Computed properties of CsGaAsH (P3m1)

The starting structure is a calculated one from the Alexandria database (agm005180710).

The geometry is from r2SCAN (VASP, 520 eV cutoff) under symmetry constraints. Single-point runs followed with G0W0@PBE (ABINIT).

Computing times, on virtual CPUs of a shared Intel Xeon server
Method | k-points | One run
r2SCAN (VASP) | 7×7×4 | not given
r2SCAN+D3(BJ) (GPAW) | 7×7×4 | 86 s on 2 CPUs
PBE0 (VASP) | 4×4×2 | not given
HSE06 (VASP) | 4×4×2 | not given
G0W0@PBE (ABINIT) | 4×4×2 | not given
evGW0@r2SCAN (VASP) | 3×3×2 | not given
RPA@r2SCAN (VASP) | n/a | not given
One run is the wall time to compute the 4-atom cell from scratch, at fixed geometry with those k-points, plus any analysis of its bands, orbitals and charges, which differs between methods. The RPA's time for a cell covers about twenty starts of its program, on the primitive cell and several k-meshes, which count as one run.

The G0W0@PBE gap is rough, as its k-mesh is coarse. A mobility here is the drift mobility that phonons alone allow, with no impurities, defects or alloy disorder; a Hall mobility can be 0.6 to 2 times that. It is from the Boltzmann equation at the r2SCAN geometry, with bands fitted to a separate HSE06 run and spin–orbit coupling added. The phonons and couplings are PBEsol's, as the program for them takes no meta-GGA. The phonons are adjusted to match the speeds of sound and zone-centre vibrations of r2SCAN (VASP), and PBEsol's permittivity is lowered by a rule tuned to measured ones. In tests with r2SCAN the mobility was 0.7 to 1.2 times the highest measured one for the purest crystals (Si, Ge, GaAs and InP). Across 33 crystals this ratio was typically 1.3, as it was with PBEsol, and between 0.8 and 5 in four cases out of five. A change of under about 10% can be numerical.

{"space_group": "P3m1 (No. 156)", "abc_angstrom": [4.14, 4.14, 6.64], "angles": [90, 90, 120], "sites": [["H", "1b", 0.3333, 0.6667, 0.2182], ["Ga", "1b", 0.3333, 0.6667, 0.4624], ["As", "1c", 0.6667, 0.3333, 0.5797], ["Cs", "1a", 0, 0, 0.0002]]}

Band gap (eV): r2SCAN gives 1.26, G0W0@PBE gives 1.44
Formation energy (eV/atom): r2SCAN gives −0.471
Volume per atom (Å³): r2SCAN gives 24.64
Electron mobility at 300 K (mean over directions), in cm²/(V s): r2SCAN gives 850

In r2SCAN the gap is direct; the conduction edge is mainly Ga s and As s. The self-consistent evGW0@r2SCAN in the program VASP gives a band gap of 2.00 eV. PBE0 typically makes a semiconductor's gap 0.5 eV too wide. The hybrid PBE0 in the program VASP disagrees on the band gap, giving 2.31 eV. All-electron LDA in the program FLEUR disagrees on the band gap, giving 0.62 eV.

At 0 K, r2SCAN finds no imaginary vibration at the zone centre. The RPA's numerical error is about 5 meV per atom in a crystal with a clear gap and 15 in one without, or at times three times that, so it doesn't resolve smaller differences. In RPA@r2SCAN (VASP), at the r2SCAN geometry, this crystal's formation energy from the elements is −0.458 eV/atom.